Relaxed structures from a DFT study of interstitial Pd in InAs (F-43m)

They can include metastable forms and reference structures, such as a clean host or a free molecule. Learned potentials proposed many of the starting structures, and made any amorphous part.

A periodic cell (As27In27Pd, charge +2), relaxed in r2SCAN+rVV10:
55
Lattice="9.1235 0 -9.1235 0 9.1235 -9.1235 9.1235 9.1235 0" pbc="T T T"
As 10.683 10.662 -16.675
As 13.696 13.657 -16.726
As 16.719 16.704 -16.719
In 9.172 12.234 -15.168
As 10.647 7.561 -13.684
As 13.714 10.57 -13.719
As 7.66 10.666 -13.651
As 16.722 13.65 -13.7
As 13.748 16.765 -13.749
As 10.735 13.702 -13.595
In 9.12 9.073 -12.163
In 12.168 12.011 -12.172
In 6.086 12.165 -12.157
In 15.222 15.222 -12.203
Pd 12.156 15.522 -12.146
As 16.677 10.661 -10.677
As 13.602 13.68 -10.727
As 10.641 4.539 -10.645
As 7.592 7.563 -10.638
As 13.683 7.566 -10.649
As 4.577 10.624 -10.626
As 10.621 10.57 -10.624
As 7.61 13.655 -10.635
As 10.561 16.782 -10.571
In 6.056 3.106 -9.149
In 9.121 6.066 -9.122
In 6.087 9.098 -9.117
In 12.171 9.081 -9.119
In 9.129 12.143 -9.126
In 6.083 15.198 -9.13
In 12.113 15.231 -9.112
In 9.041 0.161 -9.03
As 7.61 4.535 -7.6
As 4.568 7.558 -7.616
As 10.631 7.574 -7.603
As 7.603 10.617 -7.615
As 13.658 10.66 -7.648
As 10.637 13.649 -7.606
In 6.154 0.154 -6.138
In 3.05 3.049 -6.074
In 6.084 6.059 -6.087
In 12.203 6.113 -6.111
In 3.048 9.068 -6.088
In 9.117 9.11 -6.091
In 6.089 12.14 -6.093
In 9.129 15.194 -6.08
As 4.57 4.537 -4.558
As 7.605 7.57 -4.58
As 10.628 10.626 -4.581
In 3.035 0.082 -3.036
In 0.003 3.046 -3.042
In 3.046 6.057 -3.041
In 9.099 6.115 -3.002
In 6.089 9.077 -3.042
In 3.044 3.049 -0.004

A periodic cell (As27In27Pd, charge +2, atomic moments summing to 1.3 μB), relaxed in r2SCAN+rVV10:
55
Lattice="9.1235 0 -9.1235 0 9.1235 -9.1235 9.1235 9.1235 0" pbc="T T T"
As 10.677 10.679 -16.684
As 13.694 13.67 -16.721
As 16.71 16.728 -16.716
In 9.113 6.096 -15.188
In 15.198 12.152 -15.198
As 10.635 7.588 -13.677
As 13.699 10.591 -13.702
As 16.708 13.676 -13.693
As 13.721 16.753 -13.739
As 7.63 10.686 -13.635
As 10.718 13.709 -13.592
In 9.121 3.065 -12.157
In 6.112 6.097 -12.158
In 12.154 6.083 -12.154
In 9.111 9.094 -12.161
In 12.151 12.022 -12.157
Pd 12.182 15.501 -12.123
As 16.683 10.67 -10.673
As 13.595 13.682 -10.709
As 10.634 4.562 -10.639
As 7.59 7.596 -10.624
As 13.672 7.588 -10.639
As 4.566 10.638 -10.621
As 10.606 10.589 -10.61
As 7.592 13.675 -10.616
As 10.567 16.75 -10.582
In 6.075 3.078 -9.105
In 12.164 3.064 -9.13
In 3.021 6.099 -9.062
In 9.118 6.079 -9.121
In 15.192 6.094 -9.119
In 6.081 9.122 -9.107
In 12.161 9.094 -9.111
In 9.112 12.154 -9.115
In 9.05 0.139 -9.032
As 7.598 4.57 -7.589
As 4.569 7.593 -7.595
As 10.619 7.594 -7.596
As 7.593 10.638 -7.595
As 13.635 10.67 -7.618
As 10.608 13.676 -7.597
In 6.15 0.141 -6.125
In 3.017 3.063 -6.061
In 9.138 3.094 -6.058
In 6.063 6.069 -6.062
In 12.171 6.096 -6.125
In 3.032 9.091 -6.075
In 9.107 9.12 -6.081
As 7.591 7.592 -4.571
As 10.612 10.64 -4.567
As 4.542 4.557 -4.549
In 3.027 0.07 -3.026
In 6.06 3.065 -3.021
In 9.067 6.096 -3.02
In 6.075 9.091 -3.031

A periodic cell (As27In27Pd, charge +4), relaxed in r2SCAN+rVV10:
55
Lattice="9.1235 0 -9.1235 0 9.1235 -9.1235 9.1235 9.1235 0" pbc="T T T"
As 13.714 13.632 -16.768
As 16.753 16.657 -16.757
As 10.668 10.616 -16.736
In 6.206 9.154 -15.291
In 15.196 12.172 -15.183
As 10.647 7.574 -13.691
As 7.633 10.65 -13.668
As 13.726 10.553 -13.718
As 16.776 13.642 -13.713
As 10.632 13.655 -13.616
As 13.687 16.788 -13.645
Pd 12.719 14.626 -12.713
In 6.256 6.138 -12.223
In 12.164 6.099 -12.16
In 9.129 9.112 -12.177
In 6.065 12.158 -12.151
In 3.013 9.146 -12.099
In 12.218 11.985 -12.137
In 9.103 15.209 -12.102
As 10.659 4.547 -10.655
As 16.755 10.61 -10.672
As 7.626 7.615 -10.591
As 13.692 7.575 -10.644
As 4.579 10.618 -10.624
As 10.63 10.589 -10.608
As 7.607 13.622 -10.637
As 13.662 13.656 -10.601
As 10.646 16.693 -10.61
In 6.177 3.025 -9.116
In 3.028 6.08 -9.07
In 9.146 6.072 -9.122
In 0.01 9.123 -9.117
In 6.065 9.138 -9.071
In 12.204 9.114 -9.096
In 9.111 12.156 -9.084
As 7.616 4.574 -7.59
As 4.577 7.561 -7.587
As 10.622 7.603 -7.599
As 7.609 10.615 -7.571
As 13.696 10.648 -7.602
As 10.662 13.627 -7.589
In 12.283 6.161 -6.222
In 9.145 3.045 -6.133
In 0.038 6.068 -6.095
In 3.031 9.1 -6.088
In 3.05 3.036 -6.04
In 6.068 6.079 -6.043
In 9.112 9.127 -6.029
As 7.617 7.551 -4.551
As 10.657 10.613 -4.551
As 4.564 4.535 -4.543
In 0.031 3.041 -3.035
In 6.1 9.096 -3.023
In 3.032 3.038 -0.019
In 6.091 6.062 -0.029

A periodic cell (As27In27Pd, charge +4, atomic moments summing to 1.3 μB), relaxed in r2SCAN+rVV10:
55
Lattice="9.1235 0 -9.1235 0 9.1235 -9.1235 9.1235 9.1235 0" pbc="T T T"
As 10.68 10.674 -16.691
As 13.708 13.648 -16.749
As 16.725 16.709 -16.728
In 9.155 12.215 -15.171
As 13.697 16.689 -13.762
As 10.636 7.571 -13.691
As 13.693 10.586 -13.712
As 16.727 13.64 -13.721
As 7.632 10.673 -13.648
As 10.715 13.728 -13.619
In 6.194 6.091 -12.188
In 12.156 6.087 -12.169
In 9.116 9.102 -12.176
In 12.138 12.034 -12.19
Pd 12.41 15.525 -11.934
As 10.643 4.543 -10.657
As 13.684 7.567 -10.652
As 16.701 10.654 -10.683
As 13.625 13.633 -10.707
As 7.608 7.59 -10.63
As 4.584 10.644 -10.62
As 10.622 10.582 -10.64
As 7.586 13.644 -10.625
As 10.568 16.686 -10.636
In 6.12 3.053 -9.086
In 12.164 3.059 -9.138
In 9.126 6.07 -9.139
In 15.198 6.087 -9.133
In 6.078 9.118 -9.121
In 12.168 9.106 -9.137
In 9.111 12.131 -9.136
In 9.068 0.143 -9.04
In 3.018 6.092 -9.017
As 7.619 4.564 -7.585
As 4.571 7.591 -7.597
As 10.629 7.582 -7.631
As 7.601 10.606 -7.605
As 13.647 10.656 -7.63
As 10.611 13.641 -7.605
In 12.164 6.072 -6.187
In 6.165 0.142 -6.144
In 3.031 3.05 -6.074
In 0 6.081 -6.082
In 6.06 6.071 -6.08
In 3.026 9.1 -6.081
In 9.113 9.101 -6.093
In 6.069 12.135 -6.097
As 4.546 4.544 -4.563
As 7.578 7.579 -4.582
As 10.62 10.621 -4.588
In 0.01 3.049 -3.05
In 3.05 0.119 -3.03
In 6.064 3.06 -3.039
In 9.02 6.067 -3.047
In 6.068 9.108 -3.043

A periodic cell (As27In27Pd), relaxed in r2SCAN+rVV10:
55
Lattice="9.1235 0 -9.1235 0 9.1235 -9.1235 9.1235 9.1235 0" pbc="T T T"
As 10.667 10.602 -16.757
As 13.667 13.696 -16.756
As 16.77 16.672 -16.772
In 15.284 18.225 -15.274
In 15.143 12.239 -15.141
As 10.645 7.602 -13.678
As 7.607 10.623 -13.696
As 13.674 10.623 -13.67
As 10.588 13.652 -13.721
As 16.756 13.695 -13.672
As 13.718 16.782 -13.726
Pd 12.703 14.67 -12.692
In 12.162 6.079 -12.161
In 9.133 9.133 -12.159
In 6.176 6.125 -12.138
In 12.154 12.095 -12.123
As 13.679 7.603 -10.651
As 4.562 10.64 -10.657
As 16.762 10.597 -10.671
As 7.597 13.671 -10.659
As 10.684 16.676 -10.689
As 10.638 4.561 -10.641
As 7.614 7.656 -10.6
As 10.609 10.647 -10.602
As 13.746 13.664 -10.575
In 9.174 18.197 -9.167
In 6.149 2.968 -9.114
In 3.069 6.062 -9.118
In 9.116 6.082 -9.123
In 12.164 9.125 -9.126
In 6.07 9.165 -9.085
In 9.088 12.182 -9.086
As 7.608 4.548 -7.61
As 4.566 7.595 -7.601
As 10.597 7.644 -7.617
As 13.696 10.617 -7.604
As 7.548 10.701 -7.552
As 10.663 13.669 -7.601
In 12.132 6.112 -6.164
In 3.064 3.031 -6.082
In 9.122 2.982 -6.139
In 0.033 6.068 -6.08
In 6.09 6.076 -6.088
In 3.054 9.107 -6.076
In 9.092 9.167 -6.077
As 4.566 4.561 -4.563
As 7.605 7.595 -4.575
As 10.654 10.643 -4.568
In 6.085 3.03 -3.056
In 9.117 6.06 -3.067
In 6.087 9.104 -3.056
In 12.186 9.123 -3.067
In 0.02 3.035 -3.046
In 3.046 3.034 -0.017
In 6.077 6.07 -0.029

A periodic cell (As27In27Pd, charge +1, atomic moments summing to 0.6 μB), relaxed in r2SCAN+rVV10:
55
Lattice="9.1235 0 -9.1235 0 9.1235 -9.1235 9.1235 9.1235 0" pbc="T T T"
As 13.676 13.665 -16.758
As 16.761 16.666 -16.763
As 10.664 10.605 -16.747
In 15.164 12.202 -15.165
As 10.642 7.59 -13.675
As 7.617 10.637 -13.688
As 13.684 10.605 -13.681
As 10.591 13.654 -13.674
As 16.756 13.662 -13.68
As 13.714 16.783 -13.718
Pd 12.681 14.689 -12.672
In 6.181 6.115 -12.184
In 9.126 9.121 -12.165
In 12.161 12.066 -12.138
As 4.568 10.639 -10.653
As 16.75 10.6 -10.666
As 7.596 13.673 -10.656
As 10.673 16.695 -10.675
As 10.644 4.554 -10.646
As 7.6 7.625 -10.61
As 13.673 7.591 -10.646
As 10.605 10.627 -10.602
As 13.687 13.657 -10.58
In 9.162 18.218 -9.154
In 6.157 3.002 -9.122
In 3.052 6.091 -9.098
In 9.13 6.082 -9.133
In 12.169 9.118 -9.12
In 6.075 9.157 -9.097
In 9.101 12.194 -9.098
As 7.608 4.564 -7.607
As 4.57 7.603 -7.596
As 10.606 7.622 -7.604
As 13.693 10.63 -7.614
As 7.573 10.68 -7.576
As 10.659 13.67 -7.596
In 6.179 0.018 -6.167
In 12.183 6.116 -6.176
In 3.065 3.041 -6.081
In 9.132 3.01 -6.147
In 0.027 6.069 -6.075
In 6.085 6.084 -6.084
In 3.043 9.104 -6.073
In 9.101 9.159 -6.076
As 4.569 4.558 -4.565
As 7.597 7.603 -4.576
As 10.653 10.642 -4.574
In 3.056 0.021 -3.058
In 6.083 3.04 -3.052
In 9.1 6.092 -3.051
In 0.025 3.028 -3.039
In 3.044 6.073 -3.043
In 6.08 9.1 -3.044
In 3.041 3.03 -0.022
In 6.073 6.072 -0.025

A periodic cell (As27In27Pd, charge +3, atomic moments summing to 0.6 μB), relaxed in r2SCAN+rVV10:
55
Lattice="9.1235 0 -9.1235 0 9.1235 -9.1235 9.1235 9.1235 0" pbc="T T T"
As 13.708 13.631 -16.764
As 10.665 10.615 -16.732
As 16.758 16.655 -16.75
In 15.193 12.169 -15.178
As 10.645 7.572 -13.681
As 7.628 10.643 -13.674
As 13.714 10.561 -13.703
As 16.773 13.634 -13.697
As 13.709 16.783 -13.675
As 10.628 13.648 -13.628
Pd 12.711 14.64 -12.701
In 6.234 6.125 -12.214
In 12.17 6.088 -12.156
In 9.129 9.11 -12.174
In 6.078 12.157 -12.155
In 3.037 9.137 -12.124
In 12.202 12.006 -12.135
In 9.113 15.204 -12.122
As 16.751 10.606 -10.661
As 10.654 4.547 -10.646
As 7.616 7.611 -10.596
As 13.69 7.577 -10.637
As 4.578 10.619 -10.63
As 10.62 10.592 -10.602
As 7.609 13.635 -10.637
As 13.67 13.655 -10.596
As 10.655 16.695 -10.624
In 6.172 3.029 -9.118
In 3.038 6.08 -9.08
In 9.15 6.078 -9.123
In 0.018 9.117 -9.121
In 6.071 9.136 -9.08
In 12.196 9.114 -9.102
In 9.113 12.161 -9.086
In 6.092 15.187 -9.148
As 7.614 4.577 -7.589
As 4.572 7.571 -7.585
As 10.623 7.606 -7.589
As 7.602 10.625 -7.57
As 13.697 10.645 -7.606
As 10.662 13.635 -7.588
In 6.197 0.036 -6.171
In 12.265 6.141 -6.207
In 9.144 3.042 -6.132
In 0.036 6.061 -6.082
In 3.034 9.097 -6.083
In 3.06 3.036 -6.05
In 6.076 6.083 -6.048
In 9.116 9.135 -6.036
As 10.664 10.618 -4.55
As 4.567 4.541 -4.542
As 7.616 7.565 -4.548
In 0.035 3.029 -3.03
In 6.1 9.093 -3.026
In 3.038 3.029 -0.021

A periodic cell (As27In27Pd, charge +3, atomic moments summing to 1.9 μB), relaxed in r2SCAN+rVV10:
55
Lattice="9.1235 0 -9.1235 0 9.1235 -9.1235 9.1235 9.1235 0" pbc="T T T"
As 10.685 10.676 -16.692
As 13.713 13.648 -16.74
As 16.724 16.715 -16.724
As 13.734 16.712 -13.753
As 10.639 7.57 -13.69
As 13.704 10.576 -13.709
As 16.727 13.651 -13.713
As 7.64 10.677 -13.645
As 10.722 13.703 -13.616
In 6.154 6.074 -12.181
In 9.12 9.094 -12.169
In 12.163 12.021 -12.171
Pd 12.202 15.483 -12.118
As 10.647 4.547 -10.652
As 16.696 10.668 -10.685
As 13.619 13.674 -10.709
As 7.6 7.581 -10.635
As 13.688 7.569 -10.644
As 4.582 10.634 -10.626
As 10.626 10.577 -10.63
As 7.599 13.653 -10.622
As 10.573 16.72 -10.591
In 6.092 3.066 -9.11
In 9.13 6.073 -9.135
In 6.088 9.118 -9.115
In 12.17 9.095 -9.123
In 9.125 12.139 -9.127
In 9.052 0.148 -9.036
In 3.022 6.08 -9.05
As 7.608 4.566 -7.598
As 4.572 7.582 -7.602
As 10.631 7.58 -7.612
As 7.606 10.616 -7.607
As 13.645 10.666 -7.631
As 10.617 13.654 -7.599
In 12.184 6.077 -6.164
In 6.163 0.146 -6.147
In 3.032 3.05 -6.07
In 9.14 3.084 -6.069
In 6.07 6.07 -6.074
In 3.033 9.095 -6.084
In 9.116 9.115 -6.09
In 6.082 12.136 -6.088
In 9.122 15.201 -6.081
As 4.554 4.545 -4.557
As 7.597 7.579 -4.578
As 10.624 10.632 -4.582
In 0.013 3.05 -3.051
In 3.042 0.083 -3.039
In 6.07 3.053 -3.03
In 3.04 6.083 -3.042
In 9.053 6.08 -3.028
In 6.083 9.095 -3.037
In 3.05 3.052 -0.017
In 6.083 6.082 -0.002

A periodic cell (As27In27Pd, charge +2), relaxed in r2SCAN+rVV10:
55
Lattice="9.1235 0 -9.1235 0 9.1235 -9.1235 9.1235 9.1235 0" pbc="T T T"
As 10.778 10.609 -16.755
As 13.748 13.693 -16.726
As 16.776 16.699 -16.728
Pd 8.655 9.632 -15.727
In 12.188 15.201 -15.232
As 10.653 7.61 -13.731
As 13.736 10.641 -13.688
As 10.709 13.658 -13.676
As 16.75 13.667 -13.706
As 13.71 16.67 -13.676
As 7.621 10.63 -13.629
In 6.141 6.068 -12.158
In 3.084 9.141 -12.18
In 9.163 15.207 -12.195
In 9.173 9.12 -12.144
In 12.232 12.157 -12.149
As 10.649 4.567 -10.702
As 7.638 7.593 -10.651
As 13.702 7.613 -10.676
As 4.606 10.64 -10.661
As 10.688 10.639 -10.653
As 16.751 10.652 -10.695
As 10.712 16.677 -10.672
As 7.67 13.697 -10.635
As 13.747 13.667 -10.636
In 6.143 3.02 -9.115
In 3.106 6.072 -9.117
In 9.165 6.093 -9.145
In 6.136 9.136 -9.135
In 12.184 9.119 -9.132
In 9.168 12.151 -9.127
As 7.629 4.58 -7.631
As 4.621 7.597 -7.628
As 10.676 7.585 -7.618
As 7.649 10.631 -7.615
As 13.685 10.652 -7.634
As 10.685 13.673 -7.629
In 3.064 3.05 -6.092
In 9.169 3.149 -6.111
In 6.129 6.112 -6.094
In 3.132 9.108 -6.076
In 9.166 9.118 -6.1
In 6.128 12.146 -6.101
In 9.161 15.172 -6.097
In 6 0.053 -6.048
As 4.575 4.586 -4.605
As 7.652 7.597 -4.575
As 10.687 10.623 -4.587
In 3.057 6.12 -3.075
In 6.125 9.118 -3.066
In 9.159 12.153 -3.094
In 6.081 3.163 -3.026
In 0.091 0.052 -0.134
In 3.106 3.157 -0.065
In 6.092 6.106 -0.054

A periodic cell (As27In27Pd, charge +2), relaxed in r2SCAN+rVV10:
55
Lattice="9.1235 0 -9.1235 0 9.1235 -9.1235 9.1235 9.1235 0" pbc="T T T"
As 10.658 10.632 -16.722
As 13.704 13.66 -16.74
As 16.74 16.72 -16.746
In 9.128 6.113 -15.208
In 6.127 9.139 -15.23
In 9.142 12.146 -15.202
In 12.185 15.134 -15.192
As 10.655 7.594 -13.689
As 7.614 10.635 -13.685
As 13.693 10.625 -13.69
As 10.643 13.654 -13.671
As 16.692 13.717 -13.72
As 13.646 16.766 -13.735
In 6.057 6.148 -12.199
In 9.13 9.117 -12.178
In 15.212 9.141 -12.164
In 12.178 12.146 -12.175
In 6.101 12.151 -12.158
In 9.147 15.195 -12.151
In 9.068 3.194 -12.12
In 3.041 9.137 -12.118
As 7.597 7.607 -10.658
As 13.709 7.568 -10.653
As 10.631 10.643 -10.666
As 13.661 13.717 -10.688
As 10.685 4.579 -10.617
As 4.583 10.636 -10.634
As 16.733 10.648 -10.647
As 7.61 13.674 -10.648
As 10.639 16.722 -10.637
In 6.137 3.195 -9.188
In 9.114 6.111 -9.15
In 12.21 9.172 -9.215
In 9.137 0.018 -9.119
In 3.05 6.112 -9.124
In 6.09 9.121 -9.116
In 3.055 12.146 -9.115
In 9.13 12.162 -9.127
In 6.102 15.195 -9.117
As 13.77 10.661 -7.655
As 7.643 4.582 -7.573
As 4.571 7.596 -7.6
As 10.677 7.562 -7.569
As 7.598 10.647 -7.615
As 10.627 13.703 -7.629
Pd 11.782 9.538 -6.452
In 3.035 3.154 -6.108
In 6.083 6.096 -6.083
In 3.05 9.119 -6.083
In 6.077 12.153 -6.083
In 9.045 9.183 -6.025
As 4.586 4.543 -4.553
As 7.606 7.571 -4.537
As 10.621 10.668 -4.469
In 3.052 6.089 -3.059

A periodic cell (As27In27Pd, charge +2, atomic moments summing to 1.3 μB), relaxed in r2SCAN+rVV10:
55
Lattice="9.1235 0 -9.1235 0 9.1235 -9.1235 9.1235 9.1235 0" pbc="T T T"
As 10.752 10.649 -16.739
As 13.729 13.682 -16.724
As 16.79 16.656 -16.721
Pd 8.702 9.599 -15.683
In 12.201 15.218 -15.226
As 10.655 7.631 -13.733
As 13.742 10.65 -13.688
As 10.722 13.687 -13.663
As 16.758 13.661 -13.697
As 13.73 16.699 -13.675
As 7.641 10.645 -13.637
In 6.148 6.071 -12.165
In 3.079 9.134 -12.185
In 12.234 12.158 -12.152
In 9.159 15.218 -12.185
In 9.179 9.131 -12.133
As 10.637 4.585 -10.698
As 7.636 7.605 -10.657
As 13.694 7.613 -10.686
As 4.6 10.631 -10.662
As 16.743 10.647 -10.684
As 7.661 13.684 -10.655
As 10.716 16.695 -10.657
As 10.695 10.652 -10.648
As 13.746 13.68 -10.646
In 6.139 3.031 -9.122
In 3.107 6.069 -9.115
In 9.157 6.106 -9.134
In 6.137 9.136 -9.13
In 12.183 9.112 -9.135
In 9.163 12.156 -9.127
As 7.624 4.585 -7.632
As 4.611 7.609 -7.63
As 10.678 7.595 -7.613
As 7.65 10.636 -7.615
As 13.695 10.648 -7.647
As 10.696 13.664 -7.629
In 9.171 3.161 -6.095
In 0.063 6.025 -6.077
In 6.126 6.115 -6.098
In 3.134 9.13 -6.08
In 9.166 9.123 -6.098
In 15.142 9.136 -6.106
In 12.189 12.148 -6.096
In 6.134 12.151 -6.102
As 4.569 4.586 -4.623
As 7.651 7.602 -4.581
As 10.682 10.627 -4.58
In 3.058 6.104 -3.083
In 6.128 9.112 -3.067
In 9.161 12.146 -3.073
In 6.047 3.134 -3.037
In 3.099 3.135 -0.096
In 6.07 6.084 -0.069
In 9.171 9.138 -0.12

A periodic cell (As27In27Pd, charge +1, atomic moments summing to 0.7 μB), relaxed in r2SCAN+rVV10:
55
Lattice="9.1235 0 -9.1235 0 9.1235 -9.1235 9.1235 9.1235 0" pbc="T T T"
As 10.68 10.667 -16.681
As 13.698 13.662 -16.725
As 16.721 16.718 -16.721
In 9.162 12.221 -15.175
In 12.205 15.226 -15.22
As 13.752 16.778 -13.756
As 10.645 7.564 -13.684
As 13.709 10.579 -13.713
As 7.654 10.668 -13.653
As 16.718 13.658 -13.699
As 10.721 13.698 -13.613
In 9.12 9.075 -12.161
In 12.171 12.034 -12.169
In 6.088 12.162 -12.15
In 15.209 15.218 -12.204
In 9.117 15.229 -12.125
Pd 12.157 15.518 -12.147
As 16.681 10.664 -10.676
As 13.618 13.683 -10.708
As 10.643 4.54 -10.644
As 7.59 7.567 -10.642
As 13.685 7.57 -10.646
As 4.574 10.623 -10.633
As 10.627 10.58 -10.628
As 7.614 13.663 -10.633
As 10.559 16.794 -10.567
In 6.062 3.093 -9.144
In 9.125 6.068 -9.126
In 6.083 9.095 -9.119
In 12.17 9.083 -9.117
In 9.127 12.137 -9.123
In 3.053 12.166 -9.129
In 6.088 15.196 -9.124
In 12.113 15.224 -9.121
In 9.051 0.146 -9.042
As 7.609 4.546 -7.602
As 4.562 7.562 -7.615
As 10.637 7.575 -7.6
As 7.603 10.613 -7.611
As 13.659 10.664 -7.643
As 10.631 13.658 -7.609
In 6.149 0.139 -6.136
In 3.038 3.044 -6.079
In 6.081 6.06 -6.082
In 3.043 9.072 -6.087
In 9.121 9.104 -6.087
In 6.089 12.137 -6.092
In 9.122 15.194 -6.084
As 4.567 4.535 -4.559
As 7.609 7.57 -4.573
As 10.629 10.63 -4.578
In 3.035 0.054 -3.04
In 0.003 3.043 -3.046
In 3.047 6.054 -3.04
In 6.09 9.077 -3.043

A periodic cell (As27In27Pd, charge +1, atomic moments summing to 0.7 μB), relaxed in r2SCAN+rVV10:
55
Lattice="9.1235 0 -9.1235 0 9.1235 -9.1235 9.1235 9.1235 0" pbc="T T T"
As 10.644 10.618 -16.766
As 13.684 13.66 -16.764
As 16.718 16.702 -16.746
In 9.116 12.104 -15.22
In 12.204 15.189 -15.218
As 10.625 7.578 -13.708
As 7.595 10.615 -13.697
As 13.654 10.631 -13.721
As 10.7 13.632 -13.707
As 16.705 13.668 -13.705
As 13.685 16.723 -13.702
In 9.112 9.098 -12.181
In 15.197 15.203 -12.188
In 15.089 9.182 -12.078
In 12.166 12.118 -12.115
As 10.627 4.535 -10.67
As 7.583 7.59 -10.664
As 4.546 10.629 -10.673
As 7.59 13.657 -10.675
As 13.671 13.686 -10.662
As 10.638 16.708 -10.677
As 13.635 7.552 -10.629
As 10.618 10.599 -10.642
As 16.728 10.629 -10.648
In 9.094 6.057 -9.166
In 6.064 9.119 -9.152
In 15.128 12.113 -9.165
In 12.114 9.091 -9.095
In 9.112 12.163 -9.144
In 6.089 15.188 -9.142
In 12.141 15.199 -9.135
In 9.117 18.218 -9.14
As 7.574 4.501 -7.673
As 10.587 7.549 -7.576
As 4.548 7.59 -7.633
As 7.577 10.641 -7.641
As 13.654 10.603 -7.603
As 10.628 13.668 -7.623
In 6.03 6.093 -6.071
In 3.018 9.1 -6.103
In 15.209 9.109 -6.101
In 9.083 9.169 -6.085
In 6.071 12.16 -6.104
In 12.147 12.162 -6.102
In 9.107 15.187 -6.1
Pd 8.826 5.829 -5.811
As 4.545 4.537 -4.578
As 10.637 10.638 -4.576
As 7.532 7.687 -4.539
In 6.072 3.023 -3.069
In 3.013 6.063 -3.068
In 12.153 9.116 -3.066
In 9.103 12.159 -3.068
In 9.079 6.091 -3.036
In 3.033 3.032 -0.031

A periodic cell (As27In27Pd), relaxed in r2SCAN+rVV10:
55
Lattice="9.1235 0 -9.1235 0 9.1235 -9.1235 9.1235 9.1235 0" pbc="T T T"
As 13.614 13.685 -16.754
As 16.789 16.8 -16.781
As 10.646 10.645 -16.705
Pd 15.633 14.82 -15.62
In 6.123 9.129 -15.238
In 12.17 9.126 -15.188
In 15.195 12.15 -15.191
As 10.638 7.622 -13.667
As 7.595 10.648 -13.68
As 13.658 10.669 -13.668
As 10.62 13.691 -13.682
As 13.722 16.689 -13.731
As 16.746 13.667 -13.597
In 12.159 6.102 -12.154
In 15.195 9.148 -12.166
In 12.221 18.225 -12.212
In 6.089 6.086 -12.133
In 9.124 9.154 -12.149
In 12.141 12.195 -12.145
As 4.577 10.628 -10.663
As 10.687 16.712 -10.685
As 10.649 4.573 -10.632
As 7.607 7.62 -10.637
As 13.675 7.628 -10.645
As 10.632 10.666 -10.622
As 16.721 10.653 -10.647
As 7.615 13.688 -10.649
As 13.675 13.692 -10.628
In 6.084 3.055 -9.117
In 3.047 6.095 -9.105
In 9.12 6.097 -9.118
In 6.091 9.133 -9.112
In 12.165 9.149 -9.114
In 9.113 12.196 -9.099
As 7.6 4.572 -7.601
As 4.565 7.615 -7.594
As 10.633 7.623 -7.609
As 7.595 10.655 -7.595
As 13.695 10.65 -7.597
As 10.663 13.685 -7.593
In 9.107 3.048 -6.076
In 3.064 3.051 -6.076
In 0.046 6.084 -6.069
In 6.082 6.093 -6.074
In 12.127 6.081 -6.093
In 9.117 9.137 -6.085
As 7.592 7.624 -4.562
As 10.671 10.626 -4.576
As 4.562 4.576 -4.549
In 0.065 3.004 -3.017
In 6.092 3.057 -3.039
In 9.111 6.102 -3.049
In 0.085 0.041 -0.078
In 3.027 2.995 -0.036
In 6.09 6.098 -0.048

A periodic cell (As27In27Pd), relaxed in r2SCAN+rVV10:
55
Lattice="9.1235 0 -9.1235 0 9.1235 -9.1235 9.1235 9.1235 0" pbc="T T T"
As 10.667 10.643 -16.725
As 13.696 13.677 -16.736
As 16.719 16.703 -16.724
In 12.179 15.197 -15.211
As 10.645 7.601 -13.682
As 7.606 10.639 -13.671
As 13.691 10.646 -13.685
As 10.629 13.649 -13.728
As 16.717 13.684 -13.69
As 13.705 16.761 -13.718
In 3.038 9.122 -12.161
In 9.129 9.117 -12.152
In 6.085 12.171 -12.157
In 12.168 12.169 -12.162
In 9.157 15.203 -12.155
In 15.192 15.204 -12.173
Pd 12.13 15.199 -12.136
As 16.717 10.646 -10.668
As 10.642 4.558 -10.644
As 7.59 7.597 -10.65
As 13.684 7.599 -10.647
As 4.567 10.635 -10.649
As 10.643 10.647 -10.644
As 7.621 13.681 -10.65
As 13.708 13.664 -10.613
As 10.607 16.786 -10.597
In 9.075 0.052 -9.076
In 6.114 3.018 -9.092
In 3.032 6.09 -9.123
In 9.127 6.095 -9.131
In 6.085 9.125 -9.12
In 12.156 9.118 -9.128
In 9.123 12.161 -9.116
As 7.602 4.579 -7.604
As 4.563 7.6 -7.606
As 10.646 7.596 -7.599
As 7.606 10.633 -7.601
As 13.668 10.642 -7.608
As 10.641 13.684 -7.606
In 6.111 0.036 -6.11
In 3.038 3.047 -6.078
In 9.09 3.01 -6.119
In 0.008 6.08 -6.074
In 6.082 6.096 -6.071
In 3.054 9.118 -6.073
In 9.129 9.121 -6.081
In 6.088 12.161 -6.087
As 4.564 4.559 -4.562
As 7.622 7.592 -4.555
As 10.644 10.639 -4.564
In 0.006 3.049 -3.051
In 6.081 9.109 -3.053
In 3.043 6.08 -3.039
In 3.054 3.043 -0.011
In 6.087 6.076 -0.017

A periodic cell (As27In27Pd, charge +4), relaxed in r2SCAN+rVV10:
55
Lattice="9.1235 0 -9.1235 0 9.1235 -9.1235 9.1235 9.1235 0" pbc="T T T"
As 10.741 10.613 -16.721
As 13.734 13.681 -16.715
As 16.832 16.656 -16.672
Pd 8.709 9.594 -15.674
As 10.665 7.622 -13.727
As 13.748 10.658 -13.682
As 16.753 13.648 -13.688
As 10.717 13.679 -13.666
As 13.726 16.69 -13.674
As 7.658 10.606 -13.647
In 6.152 6.077 -12.165
In 12.233 12.167 -12.152
In 9.201 9.122 -12.106
As 10.625 4.577 -10.697
As 7.63 7.603 -10.655
As 13.694 7.613 -10.686
As 4.603 10.623 -10.664
As 16.718 10.653 -10.695
As 7.674 13.685 -10.651
As 13.736 13.69 -10.655
As 10.712 16.691 -10.657
As 10.702 10.658 -10.645
In 6.125 3.047 -9.133
In 3.102 6.076 -9.111
In 9.158 6.116 -9.134
In 6.141 9.143 -9.123
In 12.178 9.11 -9.133
In 9.16 12.155 -9.122
As 13.687 10.654 -7.667
As 7.607 4.593 -7.65
As 4.611 7.605 -7.636
As 10.671 7.596 -7.615
As 7.653 10.632 -7.615
As 10.702 13.65 -7.635
In 9.154 3.195 -6.118
In 6.124 6.121 -6.096
In 12.19 6.101 -6.114
In 3.161 9.123 -6.06
In 9.164 9.127 -6.098
In 15.105 9.151 -6.113
In 12.186 12.143 -6.09
In 6.143 12.15 -6.105
In 0.092 5.994 -6.047
As 4.569 4.578 -4.633
As 7.649 7.602 -4.59
As 10.68 10.619 -4.582
In 3.075 0.018 -3.062
In 3.069 6.093 -3.068
In 9.151 6.107 -3.073
In 6.126 9.105 -3.076
In 9.165 12.138 -3.076
In 6.046 3.152 -3.033
In 9.16 9.161 -0.157
In 3.108 3.152 -0.108
In 6.075 6.101 -0.069
